Relaxed structures: YZrBi

Films of YZrBi with (100) faces were cut to different thicknesses. Each has the bulk's composition, and bare surfaces. Indices refer to the conventional cell of the ordered crystal (P4/nmm). The in-plane lattice was held at the bulk's, and all atoms relaxed.

YZrBi (P4/nmm), relaxed in PBEsol (Quantum ESPRESSO):
{"group": "P4/nmm", "origin": 2, "cell": {"a": 4.312, "c": 8.31}, "sites": [["Bi", "2c", 0.25, 0.25, 0.2658], ["Y", "2c", 0.25, 0.25, 0.6483], ["Zr", "2a", 0.25, 0.75, 0]]}

The (100) surface of YZrBi (P4/nmm), 4.3 Å film, relaxed in r2SCAN (VASP):
6
Lattice="4.3657 0 0 0 8.392 0 0 0 15.1563" pbc="T T F"
Bi 0 2.253 6.285
Zr 2.183 0.033 6.548
Y 0 5.648 6.692
Y 2.183 2.744 8.464
Zr 0 8.359 8.608
Bi 2.183 6.139 8.872

The (100) surface of YZrBi (P4/nmm), 4.3 Å film, relaxed in PBEsol (Quantum ESPRESSO):
6
Lattice="4.3122 0 0 0 8.3103 0 0 0 15.1563" pbc="T T F"
Bi 0 2.163 6.21
Zr 2.156 8.3 6.563
Y 0 5.569 6.792
Y 2.156 2.741 8.365
Zr 0 0.01 8.594
Bi 2.156 6.148 8.946

The (100) surface of YZrBi (P4/nmm), 6.5 Å film, relaxed in r2SCAN (VASP):
9
Lattice="4.3657 0 0 0 8.392 0 0 0 17.3127" pbc="T T F"
Bi 0 2.258 6.352
Y 0 5.62 6.352
Zr 2.183 8.359 6.559
Y 2.183 2.768 8.656
Bi 2.183 6.05 8.656
Zr 0 8.342 8.656
Zr 2.183 8.359 10.754
Bi 0 2.258 10.961
Y 0 5.62 10.961

The (100) surface of YZrBi (P4/nmm), 6.5 Å film, relaxed in PBEsol (Quantum ESPRESSO):
9
Lattice="4.3122 0 0 0 8.3103 0 0 0 17.3127" pbc="T T F"
Bi 0 2.229 6.358
Y 0 5.543 6.409
Zr 2.156 8.287 6.593
Y 2.156 2.761 8.656
Bi 2.156 6.005 8.656
Zr 0 8.268 8.656
Zr 2.156 8.287 10.719
Y 0 5.543 10.904
Bi 0 2.229 10.955

The (100) surface of YZrBi (P4/nmm), 8.6 Å film, relaxed in r2SCAN (VASP):
12
Lattice="4.3657 0 0 0 8.392 0 0 0 19.469" pbc="T T F"
Bi 0 2.225 6.254
Y 0 5.635 6.375
Zr 2.183 0.002 6.569
Y 2.183 2.798 8.466
Bi 2.183 6.073 8.671
Zr 0 8.36 8.679
Zr 2.183 0.032 10.79
Bi 0 2.319 10.798
Y 0 5.594 11.003
Zr 0 8.39 12.9
Y 2.183 2.757 13.094
Bi 2.183 6.167 13.215

The (100) surface of YZrBi (P4/nmm), 8.6 Å film, relaxed in PBEsol (Quantum ESPRESSO):
12
Lattice="4.3122 0 0 0 8.3103 0 0 0 19.469" pbc="T T F"
Bi 0 2.129 6.278
Y 0 5.484 6.495
Zr 2.156 8.259 6.613
Y 2.156 2.808 8.477
Bi 2.156 6.017 8.72
Zr 0 8.279 8.691
Bi 0 2.293 10.749
Zr 2.156 0.031 10.778
Y 0 5.503 10.992
Zr 0 0.052 12.856
Y 2.156 2.826 12.974
Bi 2.156 6.181 13.191

The (100) surface of YZrBi (P4/nmm), 10.8 Å film, relaxed in r2SCAN (VASP):
15
Lattice="4.3657 0 0 0 8.392 0 0 0 21.6254" pbc="T T F"
Bi 0 2.239 6.288
Y 0 5.622 6.357
Zr 2.183 0.021 6.523
Y 2.183 2.838 8.541
Bi 2.183 6.1 8.603
Zr 0 8.368 8.649
Bi 0 2.247 10.813
Y 0 5.469 10.813
Zr 2.183 8.326 10.813
Bi 2.183 6.1 13.023
Zr 0 8.368 12.976
Y 2.183 2.838 13.084
Zr 2.183 0.021 15.103
Bi 0 2.239 15.338
Y 0 5.622 15.268

The (100) surface of YZrBi (P4/nmm), 10.8 Å film, relaxed in PBEsol (Quantum ESPRESSO):
15
Lattice="4.3122 0 0 0 8.3103 0 0 0 21.6254" pbc="T T F"
Bi 0 2.193 6.325
Y 0 5.53 6.451
Zr 2.156 0.011 6.584
Y 2.156 2.836 8.565
Bi 2.156 6.059 8.645
Zr 0 8.297 8.682
Bi 0 2.238 10.813
Y 0 5.413 10.813
Zr 2.156 8.272 10.813
Zr 0 8.297 12.943
Bi 2.156 6.059 12.98
Y 2.156 2.836 13.06
Zr 2.156 0.011 15.042
Y 0 5.53 15.175
Bi 0 2.193 15.301
